Relaxed structures: BeMg2Te2Se

In BeMg2Te2Se, a fraction x of the Te atoms was replaced by S. Every composition used one cell of 12 atoms with 4 of these sites, and the atoms and the lattice relaxed.

BeMg2Te2Se (Cm), relaxed in HSE06:
{"group": "Cm", "cell": {"a": 22.483, "b": 4.236, "c": 7.31, "beta": 108.95}, "sites": [["Be", "2a", 0.2472, 0, 0.2292], ["Be", "2a", 0.2486, 0.5, 0.7632], ["Mg", "2a", 0.085, 0.5, 0.2645], ["Mg", "2a", 0.0953, 0, 0.7496], ["Mg", "2a", 0.4108, 0, 0.7411], ["Mg", "2a", 0.4228, 0.5, 0.2621], ["Se", "2a", 0.0436, 0, 0.3804], ["Se", "2a", 0.2171, 0, 0.8844], ["Te", "2a", 0.0404, 0.5, 0.8696], ["Te", "2a", 0.2155, 0.5, 0.3812], ["Te", "2a", 0.3616, 0.5, 0.8719], ["Te", "2a", 0.362, 0, 0.3529]]}

BeMg2Te2Se (Cm), relaxed in r2SCAN+D4:
{"group": "Cm", "cell": {"a": 22.417, "b": 4.23, "c": 7.297, "beta": 108.94}, "sites": [["Be", "2a", 0.2515, 0, 0.2366], ["Be", "2a", 0.2529, 0.5, 0.7711], ["Mg", "2a", 0.077, 0, 0.7378], ["Mg", "2a", 0.089, 0.5, 0.2586], ["Mg", "2a", 0.4048, 0.5, 0.251], ["Mg", "2a", 0.4153, 0, 0.7356], ["Se", "2a", 0.2831, 0.5, 0.116], ["Se", "2a", 0.4564, 0.5, 0.6197], ["Te", "2a", 0.1377, 0.5, 0.6466], ["Te", "2a", 0.138, 0, 0.1278], ["Te", "2a", 0.2849, 0, 0.6188], ["Te", "2a", 0.4594, 0, 0.1304]]}

Be2Mg4Te3Se2S (Cm), relaxed in PBEsol:
{"group": "Cm", "cell": {"a": 21.792, "b": 4.129, "c": 7.153, "beta": 109.13}, "sites": [["Be", "2a", 0.2414, 0.5, 0.7278], ["Be", "2a", 0.25, 0, 0.2644], ["Mg", "2a", 0.0875, 0, 0.4528], ["Mg", "2a", 0.0947, 0.5, 0.8956], ["Mg", "2a", 0.4022, 0.5, 0.5558], ["Mg", "2a", 0.4171, 0, 0.0966], ["S", "2a", 0.1387, 0.5, 0.6265], ["Se", "2a", 0.278, 0.5, 0.4483], ["Se", "2a", 0.4623, 0.5, 0.3041], ["Te", "2a", 0.1348, 0, 0.1457], ["Te", "2a", 0.281, 0, 0.9458], ["Te", "2a", 0.4622, 0, 0.7866]]}

Be2Mg4Te3Se2S (Cm), relaxed in r2SCAN:
{"group": "Cm", "cell": {"a": 21.844, "b": 4.16, "c": 7.208, "beta": 109.25}, "sites": [["Be", "2a", 0.2409, 0.5, 0.7544], ["Be", "2a", 0.2497, 0, 0.2356], ["Mg", "2a", 0.088, 0, 0.7247], ["Mg", "2a", 0.094, 0.5, 0.2924], ["Mg", "2a", 0.4031, 0.5, 0.25], ["Mg", "2a", 0.418, 0, 0.7376], ["S", "2a", 0.1376, 0.5, 0.6483], ["Se", "2a", 0.2789, 0.5, 0.1085], ["Se", "2a", 0.4624, 0.5, 0.6206], ["Te", "2a", 0.1342, 0, 0.1248], ["Te", "2a", 0.2818, 0, 0.617], ["Te", "2a", 0.4614, 0, 0.136]]}

Be2Mg4Te3Se2S (Cm), relaxed in r2SCAN+D4:
{"group": "Cm", "cell": {"a": 21.775, "b": 4.143, "c": 7.179, "beta": 109.23}, "sites": [["Be", "2a", 0.2411, 0.5, 0.7545], ["Be", "2a", 0.2498, 0, 0.2355], ["Mg", "2a", 0.0879, 0, 0.7243], ["Mg", "2a", 0.094, 0.5, 0.2926], ["Mg", "2a", 0.4029, 0.5, 0.2501], ["Mg", "2a", 0.4179, 0, 0.7376], ["S", "2a", 0.1377, 0.5, 0.6487], ["Se", "2a", 0.2788, 0.5, 0.1083], ["Se", "2a", 0.4625, 0.5, 0.6208], ["Te", "2a", 0.1341, 0, 0.1245], ["Te", "2a", 0.2818, 0, 0.617], ["Te", "2a", 0.4614, 0, 0.1362]]}

BeMg2TeSeS (Cm), relaxed in PBEsol:
{"group": "Cm", "cell": {"a": 21.153, "b": 4.05, "c": 6.974, "beta": 108.44}, "sites": [["Be", "2a", 0.2485, 0.5, 0.7587], ["Be", "2a", 0.2577, 0, 0.2468], ["Mg", "2a", 0.0763, 0.5, 0.2396], ["Mg", "2a", 0.0913, 0, 0.7742], ["Mg", "2a", 0.4088, 0.5, 0.2643], ["Mg", "2a", 0.4229, 0, 0.7175], ["S", "2a", 0.0439, 0.5, 0.8724], ["S", "2a", 0.3623, 0, 0.3568], ["Se", "2a", 0.036, 0, 0.3896], ["Se", "2a", 0.2198, 0, 0.8916], ["Te", "2a", 0.2149, 0.5, 0.3784], ["Te", "2a", 0.3677, 0.5, 0.8601]]}

BeMg2TeSeS (Cm), relaxed in r2SCAN:
{"group": "Cm", "cell": {"a": 21.237, "b": 4.073, "c": 7.027, "beta": 108.79}, "sites": [["Be", "2a", 0.2485, 0.5, 0.7592], ["Be", "2a", 0.2585, 0, 0.2477], ["Mg", "2a", 0.0763, 0.5, 0.2368], ["Mg", "2a", 0.0899, 0, 0.7706], ["Mg", "2a", 0.4097, 0.5, 0.2669], ["Mg", "2a", 0.4219, 0, 0.7206], ["S", "2a", 0.0432, 0.5, 0.8702], ["S", "2a", 0.3638, 0, 0.3594], ["Se", "2a", 0.0368, 0, 0.3861], ["Se", "2a", 0.2185, 0, 0.8908], ["Te", "2a", 0.2149, 0.5, 0.3778], ["Te", "2a", 0.3681, 0.5, 0.864]]}

BeMg2TeSeS (Cm), relaxed in r2SCAN+D4:
{"group": "Cm", "cell": {"a": 21.162, "b": 4.058, "c": 6.999, "beta": 108.71}, "sites": [["Be", "2a", 0.2418, 0.5, 0.7525], ["Be", "2a", 0.2516, 0, 0.2409], ["Mg", "2a", 0.0778, 0.5, 0.2801], ["Mg", "2a", 0.0904, 0, 0.7336], ["Mg", "2a", 0.4099, 0.5, 0.2288], ["Mg", "2a", 0.4238, 0, 0.7627], ["S", "2a", 0.1364, 0.5, 0.6411], ["S", "2a", 0.4566, 0, 0.1293], ["Se", "2a", 0.2813, 0.5, 0.1091], ["Se", "2a", 0.4633, 0.5, 0.6132], ["Te", "2a", 0.1318, 0, 0.1366], ["Te", "2a", 0.2853, 0, 0.6222]]}

Be2Mg4TeSe2S3 (Cm), relaxed in PBEsol:
{"group": "Cm", "cell": {"a": 20.892, "b": 3.943, "c": 6.822, "beta": 108.77}, "sites": [["Be", "2a", 0.244, 0, 0.2538], ["Be", "2a", 0.2524, 0.5, 0.7439], ["Mg", "2a", 0.0853, 0, 0.7627], ["Mg", "2a", 0.0953, 0.5, 0.2551], ["Mg", "2a", 0.4161, 0, 0.7772], ["Mg", "2a", 0.4165, 0.5, 0.2152], ["S", "2a", 0.0402, 0.5, 0.8828], ["S", "2a", 0.2181, 0.5, 0.3886], ["S", "2a", 0.3594, 0.5, 0.8496], ["Se", "2a", 0.0433, 0, 0.3726], ["Se", "2a", 0.2161, 0, 0.8813], ["Te", "2a", 0.3631, 0, 0.3673]]}

Be2Mg4TeSe2S3 (Cm), relaxed in r2SCAN:
{"group": "Cm", "cell": {"a": 20.925, "b": 3.97, "c": 6.873, "beta": 108.98}, "sites": [["Be", "2a", 0.2444, 0, 0.2539], ["Be", "2a", 0.253, 0.5, 0.7446], ["Mg", "2a", 0.0847, 0, 0.7612], ["Mg", "2a", 0.0943, 0.5, 0.2538], ["Mg", "2a", 0.416, 0, 0.7766], ["Mg", "2a", 0.4165, 0.5, 0.217], ["S", "2a", 0.0404, 0.5, 0.8821], ["S", "2a", 0.2171, 0.5, 0.3876], ["S", "2a", 0.3607, 0.5, 0.8524], ["Se", "2a", 0.0435, 0, 0.3724], ["Se", "2a", 0.2155, 0, 0.8803], ["Te", "2a", 0.364, 0, 0.3682]]}

Be2Mg4TeSe2S3 (Cm), relaxed in r2SCAN+D4:
{"group": "Cm", "cell": {"a": 20.862, "b": 3.954, "c": 6.845, "beta": 108.92}, "sites": [["Be", "2a", 0.2443, 0, 0.2538], ["Be", "2a", 0.2528, 0.5, 0.7444], ["Mg", "2a", 0.0848, 0, 0.7616], ["Mg", "2a", 0.0945, 0.5, 0.254], ["Mg", "2a", 0.416, 0, 0.7766], ["Mg", "2a", 0.4167, 0.5, 0.2167], ["S", "2a", 0.0403, 0.5, 0.8822], ["S", "2a", 0.2172, 0.5, 0.3878], ["S", "2a", 0.3605, 0.5, 0.852], ["Se", "2a", 0.0435, 0, 0.3727], ["Se", "2a", 0.2155, 0, 0.8804], ["Te", "2a", 0.3639, 0, 0.368]]}

BeMg2SeS2 (Cm), relaxed in PBEsol:
{"group": "Cm", "cell": {"a": 20.404, "b": 3.856, "c": 6.672, "beta": 109.08}, "sites": [["Be", "2a", 0.2455, 0.5, 0.7578], ["Be", "2a", 0.2455, 0, 0.2331], ["Mg", "2a", 0.0864, 0.5, 0.9226], ["Mg", "2a", 0.0957, 0, 0.4275], ["Mg", "2a", 0.4059, 0, 0.066], ["Mg", "2a", 0.4122, 0.5, 0.5846], ["S", "2a", 0.1377, 0, 0.1314], ["S", "2a", 0.1385, 0.5, 0.6456], ["S", "2a", 0.2786, 0, 0.946], ["S", "2a", 0.4603, 0, 0.7959], ["Se", "2a", 0.2797, 0.5, 0.4458], ["Se", "2a", 0.4639, 0.5, 0.2935]]}

BeMg2SeS2 (Cm), relaxed in r2SCAN:
{"group": "Cm", "cell": {"a": 20.417, "b": 3.879, "c": 6.711, "beta": 109.18}, "sites": [["Be", "2a", 0.2548, 0.5, 0.7426], ["Be", "2a", 0.255, 0, 0.2667], ["Mg", "2a", 0.087, 0, 0.7601], ["Mg", "2a", 0.0933, 0.5, 0.2531], ["Mg", "2a", 0.4048, 0.5, 0.2366], ["Mg", "2a", 0.4131, 0, 0.7489], ["S", "2a", 0.0395, 0.5, 0.8751], ["S", "2a", 0.2208, 0.5, 0.3884], ["S", "2a", 0.3624, 0, 0.3684], ["S", "2a", 0.3632, 0.5, 0.8576], ["Se", "2a", 0.0367, 0, 0.367], ["Se", "2a", 0.2194, 0, 0.8855]]}

BeMg2SeS2 (Cm), relaxed in r2SCAN+D4:
{"group": "Cm", "cell": {"a": 20.36, "b": 3.864, "c": 6.686, "beta": 109.16}, "sites": [["Be", "2a", 0.2451, 0.5, 0.7334], ["Be", "2a", 0.2453, 0, 0.2575], ["Mg", "2a", 0.0867, 0.5, 0.251], ["Mg", "2a", 0.0951, 0, 0.7634], ["Mg", "2a", 0.4066, 0, 0.7468], ["Mg", "2a", 0.4129, 0.5, 0.2399], ["S", "2a", 0.1369, 0, 0.1425], ["S", "2a", 0.1377, 0.5, 0.6316], ["S", "2a", 0.2792, 0, 0.6116], ["S", "2a", 0.4605, 0, 0.1249], ["Se", "2a", 0.2805, 0.5, 0.1143], ["Se", "2a", 0.4634, 0.5, 0.6332]]}
